Trigonal Fe10Si6C from first principles

The starting structure is that of V10BSi6 (P-31m), with V replaced by Fe, and B replaced by C.

Method
VASP relaxed the atoms and the lattice in PBE, with PBE PAW potentials (C, Si, Fe_pv), a 520 eV cutoff, Gaussian smearing of 0.1 eV and 5×5×6 k-points along the computed cell's own vectors. The spins are collinear and spin–orbit coupling is left out, so no moment has an orbital part. An atom's moment is the part within a sphere round it, so the atoms' moments needn't add up to the cell's. In a test, such moments on V to Ni lay typically 0.2 to 0.4 μB from measured ordered moments. In a test, a search of spin orders like the one below ended with antiparallel spins for three in four known antiferromagnets, and with parallel ones for seven in eight ferromagnets.

Computing times, on virtual CPUs of a shared Intel Xeon server
Method | k-points | Work | Runs | Total CPU time
PBE (VASP) | 5×5×6 | 1 cell of 17 atoms, relaxed | 4 | 13 h
A total includes any relaxation, mostly from another method's geometry, and further runs for band edges, spin states, other properties or references, whose cells and meshes can differ.

The PBE formation energy is against the pure elements, each relaxed by the same method, and has no fitted corrections. In a test on known compounds, such values lay typically 0.05 eV per atom from measured enthalpies, and over 0.18 in one case of ten. It doesn't show whether the crystal is stable against other compounds.

Structure
The crystal is trigonal, P-31m (No. 162), with a = 6.723 Å, c = 4.698 Å. These and the sites are of the conventional cell, and the computed one has 17 atoms.

Element | Site | Position | Spin moment in PBE (μB)
C | 1b | 0, 0, 1/2 | −0.09
Si | 6k | 0, 0.4025, 0.2468 | −0.05
Fe | 6k | 0, 0.2351, 0.7463 | 1.56
Fe | 2d | 1/3, 2/3, 1/2 | 1.34
Fe | 2c | 1/3, 2/3, 0 | 1.19

Results
Net spin moment of the 17-atom cell: PBE gives 13.43 μB
Formation energy: PBE gives −0.363 eV/atom
Volume: PBE gives 10.82 Å³ per atom

In PBE the state given has parallel spins, and no gap or one of under 0.1 eV. Its spins started with sizes of 3 μB on Fe. The crystal was first relaxed from a start with parallel spins, and two other patterns of signs were then tried at that geometry. The first state is the one given. The nearest other had antiparallel spins that cancel, and lay 56 meV per atom of Fe above it. An order that wasn't tried may lie lower. The relaxation kept the symmetry of the atoms and their starting spins. Any distortions of under 0.02 Å were then averaged out.